Relaxed structures: TiIn3

Films of TiIn3 with (100) faces were cut to different thicknesses. Each has the bulk's composition, and bare surfaces. The in-plane lattice was held at the bulk's, and all atoms relaxed.

TiIn3 (I4/mmm), relaxed in r2SCAN+SOC:
{"group": "I4/mmm", "cell": {"a": 4.184, "c": 9.591}, "sites": [["In", "2b", 0, 0, 0.5], ["In", "4d", 0, 0.5, 0.25], ["Ti", "2a", 0, 0, 0]]}

The (100) surface of TiIn3 (I4/mmm), 4.2 Å film, relaxed in r2SCAN:
8
Lattice="9.5959 0 0 0 4.1854 0 0 0 15.0781" pbc="T T F"
In 0 2.093 6.202
In 2.651 0 6.5
In 6.945 0 6.5
Ti 4.798 2.093 6.966
Ti 0 0 8.112
In 2.147 2.093 8.578
In 7.449 2.093 8.578
In 4.798 0 8.876

The (100) surface of TiIn3 (I4/mmm), 4.2 Å film, relaxed in PBEsol:
8
Lattice="9.5025 0 0 0 4.1562 0 0 0 15.0781" pbc="T T F"
In 0 2.078 6.223
In 2.619 0 6.495
In 6.884 0 6.495
Ti 4.751 2.078 6.964
Ti 0 0 8.114
In 2.132 2.078 8.583
In 7.37 2.078 8.583
In 4.751 0 8.855

The (100) surface of TiIn3 (I4/mmm), 4.2 Å film, relaxed in r2SCAN+SOC:
8
Lattice="9.5912 0 0 0 4.1839 0 0 0 15.0781" pbc="T T F"
In 0 2.092 6.204
In 2.648 0 6.502
In 6.943 0 6.502
Ti 4.796 2.092 6.966
Ti 0 0 8.112
In 2.147 2.092 8.576
In 7.444 2.092 8.576
In 4.796 0 8.874

The (100) surface of TiIn3 (I4/mmm), 6.2 Å film, relaxed in r2SCAN:
12
Lattice="9.5959 0 0 0 4.1854 0 0 0 17.1562" pbc="T T F"
In 2.593 0 6.316
In 7.003 0 6.316
In 0 2.093 6.494
Ti 4.798 2.093 6.693
Ti 0 0 8.578
In 4.798 0 8.578
In 2.315 2.093 8.578
In 7.281 2.093 8.578
Ti 4.798 2.093 10.463
In 0 2.093 10.662
In 2.593 0 10.84
In 7.003 0 10.84

The (100) surface of TiIn3 (I4/mmm), 6.2 Å film, relaxed in PBEsol:
12
Lattice="9.5025 0 0 0 4.1562 0 0 0 17.1562" pbc="T T F"
In 2.578 0 6.309
In 6.925 0 6.309
In 0 2.078 6.504
Ti 4.751 2.078 6.689
Ti 0 0 8.578
In 4.751 0 8.578
In 2.311 2.078 8.578
In 7.191 2.078 8.578
Ti 4.751 2.078 10.467
In 0 2.078 10.652
In 2.578 0 10.848
In 6.925 0 10.848

The (100) surface of TiIn3 (I4/mmm), 6.2 Å film, relaxed in r2SCAN+SOC:
12
Lattice="9.5912 0 0 0 4.1839 0 0 0 17.1562" pbc="T T F"
In 2.589 0 6.319
In 7.002 0 6.319
In 0 2.092 6.493
Ti 4.796 2.092 6.691
Ti 0 0 8.578
In 4.796 0 8.578
In 2.315 2.092 8.578
In 7.276 2.092 8.578
Ti 4.796 2.092 10.465
In 0 2.092 10.663
In 2.589 0 10.837
In 7.002 0 10.837

The (100) surface of TiIn3 (I4/mmm), 8.3 Å film, relaxed in r2SCAN:
16
Lattice="9.5959 0 0 0 4.1854 0 0 0 19.2344" pbc="T T F"
In 2.648 0 6.277
In 6.948 0 6.277
In 0 2.093 6.349
Ti 4.798 2.093 6.681
Ti 0 0 8.536
In 2.353 2.093 8.471
In 7.243 2.093 8.471
In 4.798 0 8.678
In 0 2.093 10.556
Ti 4.798 2.093 10.699
In 2.445 0 10.764
In 7.151 0 10.764
Ti 0 0 12.553
In 4.798 0 12.886
In 2.15 2.093 12.958
In 7.446 2.093 12.958

The (100) surface of TiIn3 (I4/mmm), 8.3 Å film, relaxed in PBEsol:
16
Lattice="9.5025 0 0 0 4.1562 0 0 0 19.2344" pbc="T T F"
In 2.613 0 6.292
In 6.889 0 6.292
In 0 2.078 6.384
Ti 4.751 2.078 6.703
Ti 0 0 8.549
In 2.334 2.078 8.487
In 7.169 2.078 8.487
In 4.751 0 8.677
In 0 2.078 10.557
In 2.417 0 10.748
In 7.085 0 10.748
Ti 4.751 2.078 10.686
Ti 0 0 12.532
In 4.751 0 12.85
In 2.138 2.078 12.942
In 7.365 2.078 12.942

The (100) surface of TiIn3 (I4/mmm), 8.3 Å film, relaxed in r2SCAN+SOC:
16
Lattice="9.5912 0 0 0 4.1839 0 0 0 19.2344" pbc="T T F"
In 2.642 0 6.283
In 6.949 0 6.283
In 0 2.092 6.352
Ti 4.796 2.092 6.687
Ti 0 0 8.53
In 2.353 2.092 8.473
In 7.238 2.092 8.473
In 4.796 0 8.683
In 0 2.092 10.551
Ti 4.796 2.092 10.704
In 2.443 0 10.762
In 7.149 0 10.762
Ti 0 0 12.547
In 4.796 0 12.882
In 2.154 2.092 12.951
In 7.438 2.092 12.951
